PdNi2AsTe (P21/m)

The starting structure is a calculated one from the Alexandria database (agm004998903).

How was it computed?
We optimised the atoms and lattice with plane-wave r2SCAN in VASP, keeping the symmetry. We then ran the hybrid HSE06 (VASP) on the result. For comparison we relaxed it with PBEsol (VASP) and the machine-learned potential SevenNet-0.

Computing times, on virtual CPUs of a shared Intel Xeon server
Method | k-points | One run
r2SCAN (VASP) | 5×8×4 | not given
r2SCAN (GPAW) | 5×8×4 | 9.5 min on 8 CPUs
PBEsol (VASP) | 5×8×4 | not given
LAK (VASP) | 5×8×4 | not given
HSE06 (VASP) | 6×8×4 | not given
SevenNet-0 | n/a | under 1 s on 1 CPU
PBEsol+DMFT (w2dynamics) | 10×6×6 | not given
One run is the wall time to compute the 10-atom cell from scratch, at fixed geometry with those k-points, plus any analysis of its bands, orbitals and charges, which differs between methods. HSE06 (VASP) takes its exact exchange from every second k-point along each axis. DMFT's k-points and times are for primitive cells, which can have fewer atoms, and one run covers its bands and all the iterations of its loop.

The properties listed below are for a state with no moment on Ni. HSE06 tends to make a metal's bands too wide and its moments too large, so a GGA is often nearer to measurement. The density of states is a broadened average over interpolated bands, and can be 20% or more from the value at the Fermi level itself.

Where are the atoms?
Monoclinic, P21/m (No. 11), with a = 5.925 Å, b = 3.763 Å, c = 7.538 Å, β = 92.5°
Ni 2e (0.006, 3/4, 0.128), 2e (0.010, 1/4, 0.375)
As 2e (0.233, 1/4, 0.639)
Pd 2e (0.646, 1/4, 0.597)
Te 2e (0.289, 1/4, 0.121)

What is known of its stability?
At 0 K, SevenNet-0 finds no imaginary vibration in a supercell of 40 atoms.

What does the calculation predict?
Property | Method and value
Formation energy (eV/atom) | r2SCAN gives −0.297, PBEsol gives −0.319, SevenNet-0 gives −0.326
Volume per atom (Å³) | r2SCAN gives 16.79, PBEsol gives 16.20, SevenNet-0 gives 17.40
Bulk modulus (GPa) | SevenNet-0 gives 77
Density of states at E_F (states/eV per atom) | r2SCAN gives 0.62, HSE06 gives 0.35, PBEsol gives 0.63

It has no band gap in r2SCAN, and the states at the Fermi level are mainly Ni d. It has none in HSE06 either. Dynamical mean-field theory (PBEsol+DMFT in w2dynamics; U = 8.5 eV and J = 0.93 eV on Ni d; U = 5.1 eV and J = 0.7 eV on Pd d; a static U of 2 eV on As p and 2 eV on Te p) describes the paramagnet at 600 K. Such results depend on U and J, and some true Mott insulators stay metals. The paramagnet is a Fermi liquid. It has a mass enhancement of 1.3 and no large unscreened d moment.